Crystal record: Co2AlGa2 (P-3m1)

Co2AlGa2 was modelled from Co2AlSi2 (P-3m1) by replacing Si by Ga.

Method
The geometry is from r2SCAN (our DFT code, 500 eV cutoff) under symmetry constraints. Values from the hybrid HSE06 (our DFT code) follow a separate relaxation.

Computing times, on virtual CPUs of a shared AMD EPYC server
Method | k-points | One run
r2SCAN (our DFT code) | 11×11×8 | 40 s on 1 CPU
OFR2 (VASP) | 11×11×8 | not given
rSCAN (GPAW) | 11×11×8 | not given
HSE06 (our DFT code) | 9×9×7 | 48 s on 4 CPUs
PBEsol+DMFT (w2dynamics) | 16×16×12 | not given
One run is the wall time to compute the 5-atom cell from scratch, at fixed geometry with those k-points, plus any analysis of its bands, orbitals and charges, which differs between methods. DMFT's k-points and times are for primitive cells, which can have fewer atoms, and one run covers its bands and all the iterations of its loop.

The properties listed below are for a state with no moment on Co. The plasma energy is the unscreened one, from the bands' slopes on the Fermi surface, which was sampled on a fine grid of its own, and not on the k-mesh. It is not the plasmon's energy, which is shifted by transitions between bands. Among metals that have been measured, Drude fits to optical data mostly come within 10% of such values for simple and noble metals. They are up to about 40% lower for transition metals and their compounds, and lower still for strongly correlated ones. The mean over directions is a root mean square. The resistivity is only the part that phonons cause in a perfect, ordered crystal, by the Boltzmann equation with harmonic phonons and no thermal expansion. In tests, half of 74 compounds measured 1.1 to 2 times r2SCAN's value, or 1.2 to 2.1 times PBEsol's, in part from their defects. A quarter measured more, carbides often several times as much, and a few about a third less than was computed. The mean over directions is the inverse of the mean conductivity, and is near a polycrystal's value. HSE06 tends to make a metal's bands too wide and its moments too large, so a GGA is often nearer to measurement.

Structure
The crystal is trigonal (P-3m1). Its primitive cell in extended XYZ format, in Å:
5
Lattice="3.9911 0 0 -1.9956 3.4564 0 0 0 4.8244" pbc="T T T"
Al 0 0 0
Ga 0 2.304 3.097
Ga 1.996 1.152 1.727
Co 0 2.304 0.677
Co 1.996 1.152 4.147

Stability
At 0 K, r2SCAN finds no imaginary vibration in a supercell of 240 atoms.

Properties
Property | r2SCAN | HSE06
Formation energy (eV/atom) | −0.235 | −0.084
Volume per atom (Å³) | 13.31 | 13.20
Resistivity from phonons at 300 K (mean over directions), in μΩ cm | 18.0 | n/a
Drude plasma energy (mean over directions), in eV | 4.87 | n/a

It has no band gap in r2SCAN, and the states at the Fermi level are mainly Co d. It has none in HSE06 either. LDA in the program Quantum ESPRESSO disagrees on the formation energy, giving −0.376 eV/atom. Dynamical mean-field theory (PBEsol+DMFT in w2dynamics; U = 7.3 eV and J = 0.88 eV on Co d) describes the paramagnet at 600 K. Such results depend on U and J. The paramagnet is a Fermi liquid. It has a mass enhancement of 1.4 and no large unscreened d moment.